HfZrSn2Se8 (C2/m)

This crystal was built from ZrSnSe4 (Imma; itself made from SnS2 by substitution) by replacing 50% of the Zr by Hf in an ordered pattern.

Structure relaxed by PBE in the program VASP. Relaxed separately: the machine-learned potential PET-OMAD-S.

Computing times, on virtual CPUs of a shared server
Method | k-points | One run
PBE (VASP) | 6×6×6 | 3 min on 16 CPUs
PET-OMAD-S | n/a | under 1 s on 1 CPU
One run is the wall time to compute the 12-atom cell from scratch, at fixed geometry with those k-points, plus any analysis of its bands, orbitals and charges, which differs between methods.

The density of states is a broadened average over interpolated bands, and can be 20% or more from the value at the Fermi level itself.

data_HfZrSn2Se8
_symmetry_space_group_name_H-M 'C2/m'
_symmetry_Int_Tables_number 12
_cell_length_a 13.479
_cell_length_b 7.809
_cell_length_c 7.585
_cell_angle_alpha 90
_cell_angle_beta 123.94
_cell_angle_gamma 90
loop_
_atom_site_label
_atom_site_fract_x
_atom_site_fract_y
_atom_site_fract_z
Se1 0.2462 0 0.2429
Se2 0.0024 0.2446 0.7504
Se3 0.2437 0 0.7473
Hf1 0 0 0.5
Zr1 0 0 0
Sn1 0.25 0.25 0.5

Property | PBE | PET-OMAD-S
Formation energy (eV/atom) | −0.785 | −0.790
Volume per atom (Å³) | 27.60 | 25.73
Bulk modulus (GPa) | n/a | 35
Density of states within 0.4 eV of E_F (states/eV per atom) | 0.27 | n/a

It has no band gap in PBE, and the states at the Fermi level are mainly Se p.

At 0 K, PET-OMAD-S finds no imaginary vibration at the zone centre.